Relaxed structures: Y3Rh3In2

One point defect at a time was put into Y3Rh3In2: Y vacancy; In-on-Rh antisite. The perfect cell has 32 atoms. Its lattice was held, and the atoms relaxed.

Y3Rh3In2 (P63/mcm), relaxed in r2SCAN:
{"group": "P6_3/mcm", "cell": {"a": 8.158, "c": 5.883}, "sites": [["In", "4d", "1/3", "2/3", 0], ["Rh", "6g", 0, 0.3951, 0.25], ["Y", "6g", 0, 0.2712, 0.75]]}

Y3Rh3In2 (P63/mcm), relaxed in PBEsol:
{"group": "P6_3/mcm", "cell": {"a": 8.082, "c": 5.815}, "sites": [["In", "4d", "1/3", "2/3", 0], ["Rh", "6g", 0, 0.3966, 0.75], ["Y", "6g", 0, 0.2683, 0.25]]}

A neutral Y vacancy in Y3Rh3In2 (P63/mcm), 32-atom cell, relaxed in r2SCAN:
{"group": "Amm2", "cell": {"a": 11.765, "b": 14.13, "c": 8.158}, "sites": [["In", "8f", 0.1227, 0.1645, 0.5049], ["In", "8f", 0.3744, 0.1671, 0.4983], ["Rh", "2a", 0, 0, 0.4111], ["Rh", "2b", 0.5, 0, 0.3876], ["Rh", "4c", 0.2478, 0, 0.6023], ["Rh", "4d", 0, 0.2026, 0.8049], ["Rh", "4e", 0.5, 0.1977, 0.7997], ["Rh", "8f", 0.2482, 0.1959, 0.1949], ["Y", "2b", 0.5, 0, 0.7232], ["Y", "4c", 0.2539, 0, 0.2743], ["Y", "4d", 0, 0.1349, 0.1438], ["Y", "4e", 0.5, 0.1359, 0.1311], ["Y", "8f", 0.248, 0.1355, 0.8604]]}

A neutral Y vacancy in Y3Rh3In2 (P63/mcm), 32-atom cell, relaxed in PBEsol:
{"group": "Amm2", "cell": {"a": 11.631, "b": 13.998, "c": 8.082}, "sites": [["In", "8f", 0.123, 0.1647, 0.4953], ["In", "8f", 0.3744, 0.1672, 0.5017], ["Rh", "2a", 0, 0, 0.5871], ["Rh", "2b", 0.5, 0, 0.6103], ["Rh", "4c", 0.2485, 0, 0.3991], ["Rh", "4d", 0, 0.2025, 0.1956], ["Rh", "4e", 0.5, 0.1982, 0.2007], ["Rh", "8f", 0.2481, 0.1966, 0.8042], ["Y", "2b", 0.5, 0, 0.2737], ["Y", "4c", 0.2536, 0, 0.7283], ["Y", "4d", 0, 0.1337, 0.8576], ["Y", "4e", 0.5, 0.1348, 0.8697], ["Y", "8f", 0.2475, 0.1341, 0.1385]]}

A neutral In-on-Rh antisite in Y3Rh3In2 (P63/mcm), 32-atom cell, relaxed in r2SCAN:
{"group": "Amm2", "cell": {"a": 11.765, "b": 14.13, "c": 8.158}, "sites": [["In", "2a", 0, 0, 0.3987], ["In", "8f", 0.1283, 0.1727, 0.5053], ["In", "8f", 0.3756, 0.1656, 0.4998], ["Rh", "2b", 0.5, 0, 0.3902], ["Rh", "4c", 0.2336, 0, 0.5989], ["Rh", "4d", 0, 0.1988, 0.8046], ["Rh", "4e", 0.5, 0.1967, 0.7993], ["Rh", "8f", 0.2507, 0.1957, 0.2004], ["Y", "2a", 0, 0, 0.7619], ["Y", "2b", 0.5, 0, 0.7263], ["Y", "4c", 0.2583, 0, 0.2644], ["Y", "4d", 0, 0.1416, 0.124], ["Y", "4e", 0.5, 0.1366, 0.1325], ["Y", "8f", 0.2535, 0.1354, 0.8635]]}

A neutral In-on-Rh antisite in Y3Rh3In2 (P63/mcm), 32-atom cell, relaxed in PBEsol:
{"group": "Amm2", "cell": {"a": 11.631, "b": 13.998, "c": 8.082}, "sites": [["In", "2a", 0, 0, 0.6002], ["In", "8f", 0.1283, 0.173, 0.495], ["In", "8f", 0.3756, 0.1655, 0.4998], ["Rh", "2b", 0.5, 0, 0.6081], ["Rh", "4c", 0.2355, 0, 0.4018], ["Rh", "4d", 0, 0.1992, 0.197], ["Rh", "4e", 0.5, 0.1979, 0.2008], ["Rh", "8f", 0.251, 0.1965, 0.7989], ["Y", "2a", 0, 0, 0.2366], ["Y", "2b", 0.5, 0, 0.2704], ["Y", "4c", 0.2582, 0, 0.7384], ["Y", "4d", 0, 0.14, 0.8775], ["Y", "4e", 0.5, 0.1348, 0.8692], ["Y", "8f", 0.2533, 0.1337, 0.1351]]}
